K2ZrTaO6 (Fm-3m)

K2ZrTaO6 was built from K2HfTaO6 (Fm-3m) by replacing Hf by Zr.

Structure relaxed by r2SCAN in our DFT code. Relaxed separately: the hybrid HSE06 (our DFT code), PBEsol (our DFT code) and the machine-learned potential SevenNet-l3i5.

Computing times, on virtual CPUs of a shared AMD EPYC server
Method | k-points | One run
r2SCAN (our DFT code) | 7×7×7 | 18 s on 1 CPU
PBEsol (our DFT code) | 7×7×7 | 12 s on 1 CPU
SCAN+rVV10 (VASP) | 7×7×7 | not given
MS2 (VASP) | 7×7×7 | not given
HSE06 (our DFT code) | 7×7×7 | 24 s on 6 CPUs
SevenNet-l3i5 | n/a | under 1 s on 1 CPU
One run is the wall time to compute the 10-atom cell from scratch, at fixed geometry with those k-points, plus any analysis of its bands, orbitals and charges, which differs between methods.

HSE06 tends to make a metal's bands too wide and its moments too large, so a GGA is often nearer to measurement. The density of states is a broadened average over interpolated bands, and can be 20% or more from the value at the Fermi level itself.

{"space_group": "Fm-3m (No. 225)", "abc_angstrom": [8.174, 8.174, 8.174], "angles": [90, 90, 90], "sites": [["O", "24e", 0, 0, 0.2568], ["K", "8c", 0.25, 0.25, 0.25], ["Zr", "4a", 0, 0, 0], ["Ta", "4b", 0, 0, 0.5]]}

Property | r2SCAN | HSE06 | PBEsol | SevenNet-l3i5
Formation energy (eV/atom) | −2.802 | −2.559 | −2.629 | −2.549
Volume per atom (Å³) | 13.65 | 13.59 | 13.55 | 14.11
Bulk modulus (GPa) | n/a | 172 | 167 | 158
Density of states at E_F (states/eV per atom) | 0.52 | 0.44 | 0.51 | n/a
Shear modulus (GPa) | n/a | 99 | 94 | 73
Debye temperature from elasticity (K) | n/a | 590 | 576 | 513
Highest phonon at Γ (cm⁻¹) | n/a | 873 | 854 | 848

It has no band gap in r2SCAN, and the states at the Fermi level are mainly O p. It has none in HSE06 either.

At 0 K, r2SCAN finds no imaginary vibration in a supercell of 80 atoms.